Magnetic moments of Ta2VMn3Ga3 (Ima2)

The starting structure is that of TaMnSi (Ima2), with the Ta on one of its sites replaced by V, and Si replaced by Ga.

VASP relaxed the atoms and the lattice in PBE, with PBE PAW potentials (V_pv, Mn_pv, Ga_d, Ta_pv), a 520 eV cutoff, Gaussian smearing of 0.1 eV and 5×5×5 k-points along the computed cell's own vectors. The spins are collinear and spin–orbit coupling is left out, so no moment has an orbital part. An atom's moment is the part within a sphere round it, so the atoms' moments needn't add up to the cell's. In a test, such moments on V to Ni lay typically 0.2 to 0.4 μB from measured ordered moments. In a test, a search of spin orders like the one below ended with antiparallel spins for three in four known antiferromagnets, and with parallel ones for seven in eight ferromagnets.

Computing times, on virtual CPUs of a shared Intel Xeon server
Method | k-points | Work | Runs | Total CPU time
PBE (VASP) | 5×5×5 | 1 cell of 18 atoms, relaxed | 6 | 17 h
A total includes any relaxation, mostly from another method's geometry, and further runs for band edges, spin states, other properties or references, whose cells and meshes can differ.

The PBE formation energy is against the pure elements, each relaxed by the same method, and has no fitted corrections. In a test on known compounds, such values lay typically 0.05 eV per atom from measured enthalpies, and over 0.18 in one case of ten. It doesn't show whether the crystal is stable against other compounds.

The crystal is orthorhombic, Ima2 (No. 46), with a = 7.341 Å, b = 11.059 Å, c = 6.428 Å. These and the sites are of the conventional cell, and the computed one has 18 atoms.

Element | Site | Position | Spin moment in PBE (μB)
V | 4b | 1/4, 0.2592, 0.2464 | −0.98
Mn | 8c | 0.5469, 0.1150, 0.3771 | 1.62
Mn | 4a | 0, 0, 0.7432 | 2.41
Ga | 8c | 0.0052, 0.1723, 0.0015 | −0.01
Ga | 4b | 1/4, 0.4484, 0.0016 | −0.05
Ta | 4b | 1/4, 0.6926, 0.1949 | −0.26
Ta | 4b | 3/4, 0.0041, 0.0857 | −0.27

Net spin moment of the 18-atom cell: PBE gives 7.85 μB
Formation energy: PBE gives −0.119 eV/atom
Volume: PBE gives 14.50 Å³ per atom

In PBE the state given has antiparallel spins that don't cancel, and no gap or one of under 0.1 eV. Its spins started with sizes of 2.5 μB on V and 4 μB on Mn. The crystal was first relaxed from a start with parallel spins, and two other patterns of signs were then tried at that geometry. The first state is the one given. The nearest other had antiparallel spins that cancel, and lay 58 meV per atom of Mn or V above it. An order that wasn't tried may lie lower. The relaxation kept the symmetry of the atoms and their starting spins. Any distortions of under 0.02 Å were then averaged out.